Trigonal CdLa2PbO6 from first principles

This crystal was built from CdBi2PbO6 (R3) by replacing Bi by Sb, then replacing Sb by La.

Our DFT code relaxed the cell in r2SCAN, with our DFT code's soft PAW datasets, plane waves to 500 eV, Gaussian smearing of 0.02 eV. That geometry also served for the hybrid HSE06 (VASP). A copy was also relaxed with PBEsol (our DFT code).

Computing times, on virtual CPUs of a shared AMD EPYC server
Method | k-points | One run
r2SCAN (our DFT code) | 6×6×6 | 68 s on 1 CPU
PBEsol (our DFT code) | 6×6×6 | 37 s on 1 CPU
LAK (VASP) | 6×6×6 | not given
HLE17 (VASP) | 6×6×6 | not given
DSH (our DFT code) | 3×3×3 | 62 s on 1 CPU
HSE06 (VASP) | 3×3×3 | not given
One run is the wall time to compute the 10-atom cell from scratch, at fixed geometry with those k-points, plus any analysis of its bands, orbitals and charges, which differs between methods. One run of DSH (our DFT code) leaves out the run for its permittivity.

Spin-orbit coupling is left out of the properties listed below, though the crystal holds Pb.

Band gap (eV): r2SCAN gives 1.99, HSE06 gives 2.76, PBEsol gives 1.59
Formation energy (eV/atom): r2SCAN gives −2.400, PBEsol gives −2.218
Volume per atom (Å³): r2SCAN gives 15.32, PBEsol gives 15.19
Mean static permittivity: r2SCAN gives 19.3, PBEsol gives 19.4

In r2SCAN the gap is nearly direct; the valence edge is mainly O p. The hybrid DSH in our DFT code disagrees on the band gap, giving 3.60 eV. LDA in the program GPAW has no result, as it didn't converge within the allowed steps.

At 0 K, r2SCAN finds no imaginary vibration at the zone centre.

The crystal is trigonal (R3). Its primitive cell in JSON:
{"lattice_angstrom": [[2.987, 1.7245, 4.9574], [-2.987, 1.7245, 4.9574], [0.0, -3.4491, 4.9574]], "species": ["O", "O", "O", "O", "O", "O", "Cd", "Pb", "La", "La"], "fractional": [[0.6353, 0.1959, 0.8696], [0.1959, 0.8696, 0.6353], [0.8696, 0.6353, 0.1959], [0.1266, 0.3495, 0.718], [0.3495, 0.718, 0.1266], [0.718, 0.1266, 0.3495], [0.5042, 0.5042, 0.5042], [0.9982, 0.9982, 0.9982], [0.7725, 0.7725, 0.7725], [0.272, 0.272, 0.272]]}